Relaxed structures: Ga2TeSe4

In Ga2TeSe4, every Ga atom was replaced by Al or In. Each began in the structure of Ga2TeSe4, and the atoms and the lattice relaxed within its symmetry.

Ga2TeSe4 (C2/m), relaxed in HSE06+D3 (VASP):
{"group": "C2/m", "cell": {"a": 12.802, "b": 3.867, "c": 9.601, "beta": 126.41}, "sites": [["Ga", "4i", 0.1242, 0.5, 0.4004], ["Se", "4i", 0.0795, 0.5, 0.8703], ["Se", "4i", 0.1791, 0, 0.5923], ["Te", "2a", 0, 0, 0]]}

Al2TeSe4 (C2/m), relaxed in rVV10 (our DFT code):
{"group": "C2/m", "cell": {"a": 12.653, "b": 3.951, "c": 9.373, "beta": 125.9}, "sites": [["Al", "4i", 0.1246, 0.5, 0.402], ["Se", "4i", 0.0876, 0.5, 0.8676], ["Se", "4i", 0.1786, 0, 0.5965], ["Te", "2a", 0, 0, 0]]}

Al2TeSe4 (C2/m), relaxed in r2SCAN+D3(BJ) (our DFT code):
{"group": "C2/m", "cell": {"a": 12.731, "b": 3.881, "c": 9.263, "beta": 126.48}, "sites": [["Al", "4i", 0.127, 0.5, 0.4004], ["Se", "4i", 0.0842, 0.5, 0.8682], ["Se", "4i", 0.1789, 0, 0.5942], ["Te", "2a", 0, 0, 0]]}

Al2TeSe4 (C2/m), held on the lattice of Ga2TeSe4, relaxed in HSE06+D3 (VASP):
{"group": "C2/m", "cell": {"a": 12.813, "b": 3.868, "c": 9.596, "beta": 126.38}, "sites": [["Al", "4i", 0.1279, 0.5, 0.398], ["Se", "4i", 0.0773, 0.5, 0.8668], ["Se", "4i", 0.1747, 0, 0.5843], ["Te", "2a", 0, 0, 0]]}

Al2TeSe4 (C2/m), held on the lattice of Ga2TeSe4, relaxed in rVV10 (our DFT code):
{"group": "C2/m", "cell": {"a": 12.397, "b": 3.975, "c": 9.435, "beta": 125.09}, "sites": [["Al", "4i", 0.1232, 0.5, 0.4016], ["Se", "4i", 0.088, 0.5, 0.8665], ["Se", "4i", 0.1747, 0, 0.5925], ["Te", "2a", 0, 0, 0]]}

Al2TeSe4 (C2/m), held on the lattice of Ga2TeSe4, relaxed in r2SCAN+D3(BJ) (our DFT code):
{"group": "C2/m", "cell": {"a": 12.443, "b": 3.885, "c": 9.39, "beta": 125.78}, "sites": [["Al", "4i", 0.1251, 0.5, 0.3998], ["Se", "4i", 0.0849, 0.5, 0.8675], ["Se", "4i", 0.1746, 0, 0.5893], ["Te", "2a", 0, 0, 0]]}
